Relaxed structures: TiB2

Biaxial strain was applied to TiB2 in the (0001) plane. Positive strain is tensile. The atoms and the rest of the lattice relaxed, so that the only stress is the imposed one.

TiB2 (P6/mmm), relaxed in WC (SIESTA):
{"group": "P6/mmm", "cell": {"a": 3.033, "c": 3.186}, "sites": [["B", "2d", "1/3", "2/3", 0.5], ["Ti", "1a", 0, 0, 0]]}

TiB2 (P6/mmm), -1.5% biaxial strain in the (0001) plane, relaxed in PBEsol (our DFT code):
{"group": "P6/mmm", "cell": {"a": 2.972, "c": 3.208}, "sites": [["B", "2d", "1/3", "2/3", 0.5], ["Ti", "1a", 0, 0, 0]]}

TiB2 (P6/mmm), -1.5% biaxial strain in the (0001) plane, relaxed in RPBE (VASP):
{"group": "P6/mmm", "cell": {"a": 3.004, "c": 3.272}, "sites": [["B", "2d", "1/3", "2/3", 0.5], ["Ti", "1a", 0, 0, 0]]}

TiB2 (P6/mmm), -1.5% biaxial strain in the (0001) plane, relaxed in r2SCAN (our DFT code):
{"group": "P6/mmm", "cell": {"a": 2.98, "c": 3.244}, "sites": [["B", "2d", "1/3", "2/3", 0.5], ["Ti", "1a", 0, 0, 0]]}

TiB2 (P6/mmm), -1.5% biaxial strain in the (0001) plane, relaxed in WC (SIESTA):
{"group": "P6/mmm", "cell": {"a": 2.988, "c": 3.207}, "sites": [["B", "2d", "1/3", "2/3", 0.5], ["Ti", "1a", 0, 0, 0]]}

TiB2 (P6/mmm), -3% biaxial strain in the (0001) plane, relaxed in PBEsol (our DFT code):
{"group": "P6/mmm", "cell": {"a": 2.927, "c": 3.231}, "sites": [["B", "2d", "1/3", "2/3", 0.5], ["Ti", "1a", 0, 0, 0]]}

TiB2 (P6/mmm), -3% biaxial strain in the (0001) plane, relaxed in RPBE (VASP):
{"group": "P6/mmm", "cell": {"a": 2.958, "c": 3.295}, "sites": [["B", "2d", "1/3", "2/3", 0.5], ["Ti", "1a", 0, 0, 0]]}

TiB2 (P6/mmm), -3% biaxial strain in the (0001) plane, relaxed in r2SCAN (our DFT code):
{"group": "P6/mmm", "cell": {"a": 2.934, "c": 3.266}, "sites": [["B", "2d", "1/3", "2/3", 0.5], ["Ti", "1a", 0, 0, 0]]}

TiB2 (P6/mmm), -3% biaxial strain in the (0001) plane, relaxed in WC (SIESTA):
{"group": "P6/mmm", "cell": {"a": 2.942, "c": 3.229}, "sites": [["B", "2d", "1/3", "2/3", 0.5], ["Ti", "1a", 0, 0, 0]]}

TiB2 (P6/mmm), -4.5% biaxial strain in the (0001) plane, relaxed in PBEsol (our DFT code):
{"group": "P6/mmm", "cell": {"a": 2.882, "c": 3.255}, "sites": [["B", "2d", "1/3", "2/3", 0.5], ["Ti", "1a", 0, 0, 0]]}

TiB2 (P6/mmm), -4.5% biaxial strain in the (0001) plane, relaxed in RPBE (VASP):
{"group": "P6/mmm", "cell": {"a": 2.913, "c": 3.318}, "sites": [["B", "2d", "1/3", "2/3", 0.5], ["Ti", "1a", 0, 0, 0]]}

TiB2 (P6/mmm), -4.5% biaxial strain in the (0001) plane, relaxed in r2SCAN (our DFT code):
{"group": "P6/mmm", "cell": {"a": 2.889, "c": 3.288}, "sites": [["B", "2d", "1/3", "2/3", 0.5], ["Ti", "1a", 0, 0, 0]]}

TiB2 (P6/mmm), -4.5% biaxial strain in the (0001) plane, relaxed in WC (SIESTA):
{"group": "P6/mmm", "cell": {"a": 2.897, "c": 3.251}, "sites": [["B", "2d", "1/3", "2/3", 0.5], ["Ti", "1a", 0, 0, 0]]}

TiB2 (P6/mmm), -4.5% biaxial strain in the (0001) plane, other dimensions held, relaxed in PBEsol (our DFT code):
{"group": "P6/mmm", "cell": {"a": 2.882, "c": 3.185}, "sites": [["B", "2d", "1/3", "2/3", 0.5], ["Ti", "1a", 0, 0, 0]]}

TiB2 (P6/mmm), -4.5% biaxial strain in the (0001) plane, other dimensions held, relaxed in RPBE (VASP):
{"group": "P6/mmm", "cell": {"a": 2.913, "c": 3.25}, "sites": [["B", "2d", "1/3", "2/3", 0.5], ["Ti", "1a", 0, 0, 0]]}

TiB2 (P6/mmm), -4.5% biaxial strain in the (0001) plane, other dimensions held, relaxed in r2SCAN (our DFT code):
{"group": "P6/mmm", "cell": {"a": 2.889, "c": 3.222}, "sites": [["B", "2d", "1/3", "2/3", 0.5], ["Ti", "1a", 0, 0, 0]]}

TiB2 (P6/mmm), -4.5% biaxial strain in the (0001) plane, other dimensions held, relaxed in WC (SIESTA):
{"group": "P6/mmm", "cell": {"a": 2.897, "c": 3.186}, "sites": [["B", "2d", "1/3", "2/3", 0.5], ["Ti", "1a", 0, 0, 0]]}
